Relaxed structures: K2YSbTe4

In K2YSbTe4, one Te atom in 16 (next to 2 Sb and 1 Y) was replaced by Br, I or Bi. All runs used one cell of 32 atoms, in which the atoms and the lattice relaxed.

K2YSbTe4 (P2/m), relaxed in PBEsol (our DFT code):
{"group": "P2/m", "cell": {"a": 7.734, "b": 4.42, "c": 8.475, "beta": 107.36}, "sites": [["K", "1a", 0, 0, 0], ["K", "1e", 0.5, 0.5, 0], ["Sb", "1g", 0.5, 0, 0.5], ["Te", "2m", 0.2371, 0, 0.7081], ["Te", "2n", 0.2642, 0.5, 0.2926], ["Y", "1f", 0, 0.5, 0.5]]}

K2YSbTe4 (P2/m), relaxed in r2SCAN+D3(BJ)-ATM (our DFT code):
{"group": "P2/m", "cell": {"a": 7.787, "b": 4.459, "c": 8.495, "beta": 107.5}, "sites": [["K", "1a", 0, 0, 0], ["K", "1e", 0.5, 0.5, 0], ["Sb", "1g", 0.5, 0, 0.5], ["Te", "2m", 0.2376, 0, 0.7098], ["Te", "2n", 0.2638, 0.5, 0.2908], ["Y", "1f", 0, 0.5, 0.5]]}

K2YSbTe4 (P2/m), relaxed in HSE06 (VASP):
{"group": "P2/m", "cell": {"a": 7.792, "b": 4.462, "c": 8.594, "beta": 107.3}, "sites": [["K", "1a", 0, 0, 0], ["K", "1e", 0.5, 0.5, 0], ["Sb", "1g", 0.5, 0, 0.5], ["Te", "2m", 0.2372, 0, 0.7058], ["Te", "2n", 0.2663, 0.5, 0.2957], ["Y", "1f", 0, 0.5, 0.5]]}

Br substituting for Te (next to 2 Sb and 1 Y) in K2YSbTe4 (P2/m), 1 in 16, relaxed in r2SCAN (our DFT code):
32
Lattice="5.2381 0 8.0734 -7.8273 9.1345 0.0113 -7.8273 -9.1345 0.0113" pbc="T T T"
K -7.836 -4.563 0.039
K -7.8 0.009 0.018
K -0.009 -0.004 0.028
K -7.8 4.558 0.018
K -11.834 2.284 0.105
Br -6.894 -6.851 2.166
Te -2.568 -4.57 2.363
Te -6.488 -2.259 2.381
Te -10.395 0.003 2.375
Te -2.622 -0.01 2.358
Te -6.504 2.284 2.385
Te -2.622 4.577 2.358
Te -6.488 6.826 2.381
Y -9.069 -2.278 4.025
Y -1.241 -2.289 4.013
Sb -5.227 0.046 4.019
Y -1.317 2.284 4.001
Sb -5.227 4.521 4.019
Y -9.111 2.284 4.072
Sb -5.079 -4.453 4.188
Sb -5.079 9.02 4.188
Te -3.911 -6.851 5.707
Te -7.802 -4.58 5.701
Te -3.895 -2.272 5.7
Te 0.025 0.013 5.69
Te -3.878 2.284 5.719
Te -3.895 6.84 5.7
Te -7.82 0.003 5.752
Te -7.82 4.564 5.752
K -6.51 -2.288 8.088
K 1.318 -2.279 8.077
K 1.323 2.284 8.065

Br substituting for Te (next to 2 Sb and 1 Y) in K2YSbTe4 (P2/m), 1 in 16, relaxed in PBEsol (our DFT code):
32
Lattice="5.1697 0 7.9966 -7.7267 8.9911 0.0122 -7.7267 -8.9911 0.0122" pbc="T T T"
K -7.73 -4.503 0.042
K -7.699 0.002 0.026
K -0.003 0.007 0.03
K -7.699 4.494 0.026
K -11.655 2.248 0.082
Br -6.744 -6.743 2.214
Te -2.545 -4.5 2.336
Te -10.271 0.004 2.348
Te -2.588 -0.007 2.333
Te -2.588 4.503 2.333
Te -6.403 -2.238 2.363
Te -6.429 2.248 2.36
Te -6.403 6.734 2.363
Y -1.238 -2.253 3.974
Y -8.965 -2.242 3.986
Sb -5.157 0.039 3.996
Y -8.997 2.248 4.031
Y -1.298 2.248 3.965
Sb -5.157 4.456 3.996
Sb -5.048 -4.401 4.12
Sb -5.048 8.896 4.12
Te -7.707 -4.508 5.649
Te -3.846 -2.233 5.643
Te 0.02 0.012 5.637
Te -3.846 6.729 5.643
Te -3.857 -6.743 5.659
Te -7.717 -0.001 5.696
Te -3.827 2.248 5.666
Te -7.717 4.497 5.696
K -6.422 -2.256 8.009
K 1.305 -2.24 7.996
K 1.3 2.248 7.99

Br substituting for Te (next to 2 Sb and 1 Y) in K2YSbTe4 (P2/m), 1 in 16, relaxed in r2SCAN+D3(BJ)-ATM (our DFT code):
32
Lattice="5.202 0 8.0016 -7.7795 9.0864 0.0151 -7.7795 -9.0864 0.0151" pbc="T T T"
K -7.779 -4.542 0.042
K -7.758 0.007 0.021
K 0 -0.001 0.026
K -7.758 4.536 0.021
K -11.77 2.272 0.113
Br -6.821 -6.815 2.159
Te -2.561 -4.546 2.329
Te -6.45 -2.249 2.347
Te -10.341 0.003 2.344
Te -2.604 -0.007 2.321
Te -6.47 2.272 2.348
Te -2.604 4.55 2.321
Te -6.45 6.792 2.347
Y -9.018 -2.268 3.993
Y -1.239 -2.275 3.978
Sb -5.2 0.045 3.986
Y -9.06 2.272 4.038
Y -1.308 2.272 3.971
Sb -5.2 4.498 3.986
Sb -5.053 -4.431 4.157
Sb -5.053 8.974 4.157
Te -3.888 -6.815 5.677
Te -7.759 -4.554 5.675
Te -3.876 -2.256 5.666
Te -7.771 0.003 5.717
Te 0.02 0.01 5.66
Te -3.863 2.272 5.686
Te -7.771 4.54 5.717
Te -3.876 6.799 5.666
K -6.472 -2.276 8.021
K 1.307 -2.267 8.006
K 1.31 2.272 7.995

Br substituting for Te (next to 2 Sb and 1 Y) in K2YSbTe4 (P2/m), 1 in 16, relaxed in HSE06 (VASP):
32
Lattice="5.211 0 8.1117 -7.7913 9.1008 0.0142 -7.7913 -9.1008 0.0142" pbc="T T T"
K -7.798 -4.547 0.045
K -11.696 -2.28 0.022
K -3.904 -2.271 0.008
K -7.764 0.013 0.021
K -0.007 -0.004 0.031
K -7.764 4.537 0.021
K -11.749 2.275 0.088
Br -6.855 -6.826 2.212
Te -2.564 -4.554 2.395
Te -6.453 -2.237 2.419
Te -10.356 0.004 2.409
Te -2.62 -0.013 2.392
Te -6.468 2.275 2.43
Te -2.62 4.563 2.392
Te -6.453 6.788 2.419
Y -9.029 -2.265 4.048
Y -1.238 -2.285 4.034
Sb -5.21 0.047 4.039
Y -1.31 2.275 4.023
Sb -5.21 4.503 4.039
Y -9.075 2.275 4.101
Sb -5.058 -4.43 4.206
Sb -5.058 8.98 4.206
Te -3.906 -6.826 5.709
Te -7.763 -4.558 5.717
Te -3.89 -2.277 5.703
Te 0.029 0.007 5.702
Te -3.864 2.275 5.723
Te -3.89 6.827 5.703
Te -7.779 0.004 5.765
Te -7.779 4.546 5.765
K 1.315 2.275 8.105

I substituting for Te (next to 2 Sb and 1 Y) in K2YSbTe4 (P2/m), 1 in 16, relaxed in r2SCAN (our DFT code):
32
Lattice="5.2325 0 8.097 -7.836 9.1733 0.0221 -7.836 -9.1733 0.0221" pbc="T T T"
K -11.771 -2.298 0.04
K -3.935 -2.289 0.017
K -7.823 0.019 0.027
K -11.754 2.293 0.038
K -7.823 4.568 0.027
I -6.696 -6.88 2.217
Te -2.593 -4.582 2.395
Te -6.511 -2.246 2.398
Te -10.429 -0.005 2.417
Te -2.621 0.002 2.378
Te -6.542 2.293 2.394
Te -2.621 4.585 2.378
Te -6.511 6.833 2.398
Y -1.251 -2.286 4.033
Sb -5.276 0.04 4.003
Sb -5.276 4.547 4.003
Y -9.087 -2.301 4.055
Y -9.143 2.293 4.106
Y -1.387 2.293 4.097
Sb -5.052 -4.432 4.251
Sb -5.052 9.018 4.251
Te -3.922 -6.88 5.735
Te -7.826 -4.591 5.749
Te -3.908 -2.249 5.729
Te 0.01 0.005 5.727
Te -3.908 6.835 5.729
Te -7.837 -0.001 5.765
Te -3.923 2.293 5.754
Te -7.837 4.587 5.765
K -2.637 -4.526 8.093
K 1.313 2.293 8.098
K -2.637 9.112 8.093

I substituting for Te (next to 2 Sb and 1 Y) in K2YSbTe4 (P2/m), 1 in 16, relaxed in PBEsol (our DFT code):
32
Lattice="5.1654 0 8.0179 -7.7346 9.0242 0.0213 -7.7346 -9.0242 0.0213" pbc="T T T"
K -11.611 -2.261 0.033
K -3.877 -2.251 0.012
K -7.712 0.009 0.038
K -11.597 2.256 0.031
K -7.712 4.503 0.038
I -6.57 -6.768 2.257
Te -2.563 -4.51 2.361
Te -6.422 -2.243 2.382
Te -10.298 -0.002 2.383
Te -2.586 0.005 2.353
Te -6.462 2.256 2.369
Te -2.586 4.507 2.353
Te -6.422 6.755 2.382
Y -8.981 -2.259 4.013
Y -1.247 -2.253 3.992
Sb -5.193 0.037 3.984
Sb -5.193 4.475 3.984
Y -9.024 2.256 4.06
Y -1.372 2.256 4.057
Sb -5.028 -4.381 4.173
Sb -5.028 8.893 4.173
Te -3.87 -6.768 5.682
Te -7.722 -4.52 5.686
Te -3.854 -2.2 5.669
Te -7.733 -0.003 5.707
Te 0.012 0.008 5.664
Te -3.878 2.256 5.698
Te -7.733 4.515 5.707
Te -3.854 6.712 5.669
K -2.603 -4.462 8.01
K 1.293 2.256 8.021
K -2.603 8.974 8.01

I substituting for Te (next to 2 Sb and 1 Y) in K2YSbTe4 (P2/m), 1 in 16, relaxed in r2SCAN+D3(BJ)-ATM (our DFT code):
32
Lattice="5.1974 0 8.0274 -7.7876 9.1185 0.0246 -7.7876 -9.1185 0.0246" pbc="T T T"
K -11.696 -2.282 0.042
K -3.908 -2.277 0.017
K -7.778 0.017 0.032
K -11.681 2.28 0.042
K -7.778 4.542 0.032
I -6.639 -6.839 2.202
Te -2.603 0.003 2.342
Te -2.603 4.556 2.342
Te -2.583 -4.555 2.361
Te -6.472 -2.24 2.366
Te -10.37 -0.004 2.385
Te -6.507 2.28 2.357
Te -6.472 6.8 2.366
Y -9.036 -2.286 4.023
Y -1.248 -2.273 3.998
Sb -5.242 0.04 3.971
Sb -5.242 4.519 3.971
Y -9.089 2.28 4.072
Y -1.374 2.28 4.062
Sb -5.03 -4.409 4.219
Sb -5.03 8.968 4.219
Te -3.899 -6.839 5.708
Te -7.779 -4.564 5.72
Te -3.886 -2.225 5.696
Te -7.788 -0.001 5.732
Te 0.008 0.004 5.695
Te -3.902 2.28 5.718
Te -7.788 4.56 5.732
Te -3.886 6.784 5.696
K -2.621 -4.498 8.024
K 1.3 2.28 8.031
K -2.621 9.057 8.024

I substituting for Te (next to 2 Sb and 1 Y) in K2YSbTe4 (P2/m), 1 in 16, relaxed in HSE06 (VASP):
32
Lattice="5.2096 0 8.1382 -7.8003 9.1253 0.0213 -7.8003 -9.1253 0.0213" pbc="T T T"
K -11.717 -2.285 0.039
K -3.917 -2.277 0.018
K -7.78 0.019 0.028
K -11.693 2.281 0.031
K -7.78 4.543 0.028
I -6.663 -6.844 2.257
Te -2.584 -4.558 2.424
Te -6.471 -2.233 2.437
Te -10.384 -0.005 2.445
Te -2.617 0.001 2.413
Te -6.501 2.281 2.438
Te -2.617 4.562 2.413
Te -6.471 6.796 2.437
Sb -5.249 0.039 4.03
Sb -5.249 4.523 4.03
Y -9.047 -2.286 4.077
Y -1.247 -2.277 4.055
Y -9.101 2.281 4.127
Y -1.382 2.281 4.12
Sb -5.04 -4.416 4.25
Sb -5.04 8.979 4.25
Te -3.914 -6.844 5.732
Te -3.899 -2.249 5.729
Te 0.019 0.003 5.737
Te -3.899 6.811 5.729
Te -7.781 -4.566 5.758
Te -7.794 0 5.775
Te -3.911 2.281 5.763
Te -7.794 4.563 5.775
K -2.627 -4.504 8.132
K 1.311 2.281 8.139
K -2.627 9.067 8.132

Bi substituting for Te (next to 2 Sb and 1 Y) in K2YSbTe4 (P2/m), 1 in 16, spin-polarized, relaxed in r2SCAN (our DFT code):
32
Lattice="5.2571 0 8.2129 -7.8337 8.9669 -0.0029 -7.8337 -8.9669 -0.0029" pbc="T T T"
K -3.899 -2.252 0.011
K -11.733 -2.232 0.008
K -7.827 0.02 0.04
K -3.904 2.242 0.018
K -7.827 4.463 0.04
Bi -6.545 -6.725 2.348
Te -2.617 -4.472 2.426
Te -6.519 -2.297 2.408
Te -10.451 -0.012 2.423
Te -2.575 0.024 2.411
Te -6.52 2.242 2.393
Te -2.575 4.46 2.411
Te -6.519 6.78 2.408
Sb -5.27 -8.864 4.047
Sb -5.27 -4.586 4.047
Y -9.125 -2.26 4.119
Y -1.292 -2.223 4.122
Sb -5.195 -0.037 4.101
Y -9.106 2.242 4.081
Sb -5.195 4.52 4.101
Y -1.326 2.242 4.195
Te -3.887 -6.725 5.793
Te -7.795 -4.483 5.84
Te -3.864 -2.147 5.826
Te -7.782 -0.005 5.789
Te 0.038 0 5.843
Te -3.942 2.242 5.798
Te -7.782 4.488 5.789
Te -3.864 6.631 5.826
K -2.604 -4.425 8.124
K -2.604 8.908 8.124
K -6.452 2.242 8.192

Bi substituting for Te (next to 2 Sb and 1 Y) in K2YSbTe4 (P2/m), 1 in 16, spin-polarized, relaxed in PBEsol (our DFT code):
32
Lattice="5.2002 0 8.1469 -7.7366 8.8218 -0.0107 -7.7366 -8.8218 -0.0107" pbc="T T T"
K -11.584 -2.194 0.004
K -3.847 -2.217 0.015
K -7.743 0.013 0.023
K -3.846 2.205 0.014
K -7.743 4.397 0.023
Bi -6.488 -6.616 2.312
Te -2.585 -4.401 2.404
Te -6.439 -2.255 2.378
Te -10.322 -0.01 2.393
Te -2.526 0.032 2.393
Te -6.436 2.205 2.359
Te -2.526 4.379 2.393
Te -6.439 6.666 2.378
Sb -5.196 -8.731 4.026
Sb -5.196 -4.501 4.026
Sb -5.127 -0.034 4.035
Y -8.993 2.205 4.04
Sb -5.127 4.445 4.035
Y -9.008 -2.217 4.077
Y -1.271 -2.194 4.088
Y -1.298 2.205 4.186
Te -3.827 -6.616 5.748
Te -7.668 -0.001 5.726
Te -3.893 2.205 5.738
Te -7.668 4.412 5.726
Te -7.692 -4.401 5.795
Te -3.822 -2.134 5.756
Te 0.044 -0.01 5.806
Te -3.822 6.545 5.756
K -2.553 -4.349 8.044
K -2.553 8.76 8.044
K -6.371 2.205 8.12

Bi substituting for Te (next to 2 Sb and 1 Y) in K2YSbTe4 (P2/m), 1 in 16, spin-polarized, relaxed in r2SCAN+D3(BJ)-ATM (our DFT code):
32
Lattice="5.2293 0 8.1489 -7.7899 8.9072 -0.0043 -7.7899 -8.9072 -0.0043" pbc="T T T"
K -11.666 -2.217 0.008
K -3.876 -2.237 0.012
K -7.786 0.019 0.034
K -3.879 2.227 0.017
K -7.786 4.435 0.034
Bi -6.514 -6.68 2.309
Te -2.602 -4.443 2.392
Te -6.482 -2.278 2.371
Te -10.392 -0.011 2.388
Te -2.561 0.023 2.379
Te -6.48 2.227 2.358
Te -2.561 4.43 2.379
Te -6.482 6.732 2.371
Sb -5.24 -8.807 4.014
Sb -5.24 -4.554 4.014
Y -9.053 2.227 4.05
Y -9.073 -2.241 4.087
Y -1.283 -2.212 4.091
Sb -5.164 -0.035 4.064
Sb -5.164 4.488 4.064
Y -1.313 2.227 4.164
Te -3.866 -6.68 5.76
Te -7.748 -4.45 5.809
Te -3.847 -2.144 5.788
Te -7.736 -0.003 5.759
Te 0.042 -0.004 5.814
Te -3.918 2.227 5.766
Te -7.736 4.457 5.759
Te -3.847 6.598 5.788
K -2.586 -4.398 8.061
K -6.415 2.227 8.129
K -2.586 8.852 8.061

Bi substituting for Te (next to 2 Sb and 1 Y) in K2YSbTe4 (P2/m), 1 in 16, spin-polarized, relaxed in HSE06 (VASP):
32
Lattice="5.2383 0 8.2569 -7.7978 8.9116 -0.0079 -7.7978 -8.9116 -0.0079" pbc="T T T"
K -11.679 -2.216 0.002
K -3.881 -2.24 0.01
K -7.794 0.019 0.036
K -3.886 2.228 0.017
K -7.794 4.436 0.036
Bi -6.507 -6.684 2.387
Te -6.478 -2.291 2.439
Te -2.565 0.027 2.438
Te -6.483 2.228 2.418
Te -2.565 4.428 2.438
Te -6.478 6.747 2.439
Te -2.615 -4.442 2.458
Te -10.413 -0.013 2.45
Sb -5.235 -8.814 4.078
Sb -5.235 -4.554 4.078
Y -9.077 -2.25 4.131
Y -1.279 -2.206 4.139
Sb -5.169 -0.035 4.11
Y -9.059 2.228 4.094
Sb -5.169 4.491 4.11
Y -1.322 2.228 4.223
Te -3.871 -6.684 5.797
Te -7.748 -4.454 5.85
Te -3.85 -2.129 5.823
Te -7.734 -0.006 5.791
Te -3.943 2.228 5.794
Te -7.734 4.461 5.791
Te -3.85 6.585 5.823
Te 0.05 -0.001 5.858
K -2.585 -4.394 8.155
K -6.424 2.228 8.23
K -2.585 8.849 8.155
